Crystal record: Be2Cd3SeS4 (Cm)

Be2Cd3SeS4 was derived from Mg2Cd3Se5 (Cm; itself made from CdSe by substitution) by replacing 80% of the Se by S in an ordered pattern, then replacing Mg by Be.

r2SCAN: meta-GGA DFT, gave the structure
HSE06: hybrid DFT, at the r2SCAN geometry
PBEsol: plane-wave DFT, relaxed for itself

Computing times, on virtual CPUs of a shared AMD EPYC server
Method | k-points | One run
r2SCAN | 6×6×6 | 2.8 min on 1 CPU
PBEsol | 6×6×6 | 1.8 min on 1 CPU
HSE06 | 4×4×4 | 84 s on 2 CPUs
One run is the wall time to compute the 10-atom cell from scratch, at fixed geometry with those k-points, plus any analysis of its bands, orbitals and charges, which differs between methods.

The formation energy's elemental references include the S8 molecule.

Method | Band gap (eV) | Formation energy (eV/atom) | Volume per atom (Å³) | Mean static permittivity
r2SCAN | 2.22 | −0.887 | 20.97 | 9.2
HSE06 | 2.75 | n/a | n/a | n/a
PBEsol | 1.70 | −0.731 | 20.45 | 9.5

In r2SCAN the gap is direct; the valence edge is mainly S p; the conduction edge is mainly Cd s and S s. The hybrid DD-PBE0 in a DFT program has no result, as it needs a permittivity, and no sound one was reached.

At 0 K, r2SCAN finds no imaginary vibration at the zone centre.

{"space_group": "Cm (No. 8)", "abc_angstrom": [12.78, 3.837, 9.616], "angles": [90, 117.21, 90], "sites": [["Be", "2a", 0.6051, 0, 0.397], ["Be", "2a", 0.403, 0, 0.5918], ["S", "2a", 0.5994, 0, 0.1759], ["Se", "2a", 0.2057, 0, 0.5179], ["S", "2a", 0.7867, 0, 0.9558], ["S", "2a", 0.4373, 0, 0.3957], ["S", "2a", 0.9701, 0, 0.7155], ["Cd", "2a", 0.9945, 0, 0.9933], ["Cd", "2a", 0.1852, 0, 0.7759], ["Cd", "2a", 0.8128, 0, 0.2312]]}